Computed properties of Cd4AsSe2I (Ama2)

Cd4AsSe2I was derived from Cd4AsSe2I (I-42m) by rearranging the As and Se atoms into a pattern of space group Ama2.

Method
The geometry is from HSE06 (VASP, 450 eV cutoff) under symmetry constraints. Values from r2SCAN (VASP) follow a separate relaxation.

Computing times, on virtual CPUs of a shared Intel Xeon server
Method | k-points | One run
HSE06 (VASP) | 2×2×2 | 6.3 min on 16 CPUs
r2SCAN (VASP) | 4×4×3 | 3.6 min on 6 CPUs
revTPSS (VASP) | 4×4×3 | 17 min on 2 CPUs
B1WC (VASP) | 2×2×2 | 4.7 min on 16 CPUs
One run is the wall time to compute the 16-atom cell from scratch, at fixed geometry with those k-points, plus any analysis of its bands, orbitals and charges, which differs between methods. Semilocal runs correct the energies, forces and stresses of HSE06 (VASP) for a coarse k-mesh, and a single run's time leaves them out.

Spin-orbit coupling is left out of the properties listed below, though the crystal holds I. The formation energy's elemental references include the I2 molecule. The HSE06 k-mesh is coarse, which can put its gap about 0.05 eV off.

Structure
The crystal is orthorhombic (Ama2). Its primitive cell in fractional coordinates:
a, b, c = 7.707, 7.707, 8.959 Å; α, β, γ = 90°, 90°, 70.73°
Se 0.9982 0.0023 0
Se 0.5023 0.4982 0.5
Se 0.5047 0.0047 0.75
Se 0.5047 0.0047 0.25
As 0.9925 0.4925 0.25
As 0.9925 0.4925 0.75
Cd 0.921 0.3685 0
Cd 0.4163 0.86 0.5
Cd 0.3428 0.3762 0.2786
Cd 0.8762 0.8428 0.7786
Cd 0.36 0.9163 0
Cd 0.8685 0.421 0.5
Cd 0.8762 0.8428 0.2214
Cd 0.3428 0.3762 0.7214
I 0.4957 0.5054 0
I 0.0054 0.9957 0.5

Stability
At 0 K, the machine-learned potential MACE-MPA-0+D3(BJ) finds no imaginary vibration at the zone centre. In HSE06 another ordering, of space group C2, lies 10 meV/atom lower.

Properties
Property | Method and value
Band gap (eV) | HSE06 gives 0.71, r2SCAN gives 0.33
Formation energy (eV/atom) | HSE06 gives −0.569, r2SCAN gives −0.579
Volume per atom (Å³) | HSE06 gives 31.40, r2SCAN gives 31.21

In HSE06 the conduction edge is mainly Cd s and Se s. Local-orbital LDA in the program GPAW disagrees on the band gap, giving 0.00 eV. LDA in the program Quantum ESPRESSO disagrees on the band gap, giving 0.00 eV.